Relaxed structures: Sc2GaAlO6

In Sc2GaAlO6, one Sc atom in 8 (site 2 of 2) was replaced by Ti or Zr. All runs used one cell of 40 atoms, in which the atoms and the lattice relaxed.

Zr substituting for Sc (site 2 of 2) in Sc2GaAlO6 (R3), 1 in 8, spin-polarized, relaxed in PBE:
{"group": "R3", "cell": {"a": 10.384, "c": 13.773}, "sites": [["Al", "3a", 0, 0, 0.6486], ["Al", "9b", 0.0045, 0.5023, 0.6488], ["Ga", "3a", 0, 0, 0.1358], ["Ga", "9b", 0.1664, 0.8306, 0.4779], ["O", "9b", 0.0227, 0.8519, 0.5829], ["O", "9b", 0.023, 0.3519, 0.5831], ["O", "9b", 0.0266, 0.1828, 0.079], ["O", "9b", 0.0268, 0.682, 0.0804], ["O", "9b", 0.1503, 0.6722, 0.5833], ["O", "9b", 0.1526, 0.0134, 0.7459], ["O", "9b", 0.1526, 0.474, 0.0798], ["O", "9b", 0.1651, 0.1455, 0.2516], ["Sc", "3a", 0, 0, 0.8606], ["Sc", "9b", 0.0004, 0.5, 0.8624], ["Sc", "9b", 0.0024, 0.5012, 0.3573], ["Zr", "3a", 0, 0, 0.3574]]}
